Relaxed structures: PbTiO3

In PbTiO3, every Ti atom was replaced by Zr or Sn. Each began in the structure of PbTiO3, and the atoms and the lattice relaxed within its symmetry.

PbSnO3 (P4mm), unstable to distortion according to a learned potential, relaxed in LDA (GPAW):
{"group": "P4mm", "cell": {"a": 4.025, "c": 4.078}, "sites": [["O", "1b", 0.5, 0.5, 0.0386], ["O", "2c", 0, 0.5, 0.4923], ["Pb", "1a", 0, 0, 0.1139], ["Sn", "1b", 0.5, 0.5, 0.553]]}

PbZrO3 (P4mm), held on the lattice of PbTiO3, relaxed in r2SCAN (VASP) (doubtful):
{"group": "P4mm", "cell": {"a": 3.867, "c": 4.364}, "sites": [["O", "1b", 0.5, 0.5, 0.0375], ["O", "2c", 0, 0.5, 0.4716], ["Pb", "1a", 0, 0, 0.1182], ["Zr", "1b", 0.5, 0.5, 0.5914]]}

PbZrO3 (P4mm), held on the lattice of PbTiO3, relaxed in LDA (GPAW):
{"group": "P4mm", "cell": {"a": 3.857, "c": 4.06}, "sites": [["O", "1b", 0.5, 0.5, 0.0494], ["O", "2c", 0, 0.5, 0.4763], ["Pb", "1a", 0, 0, 0.1058], ["Zr", "1b", 0.5, 0.5, 0.5823]]}
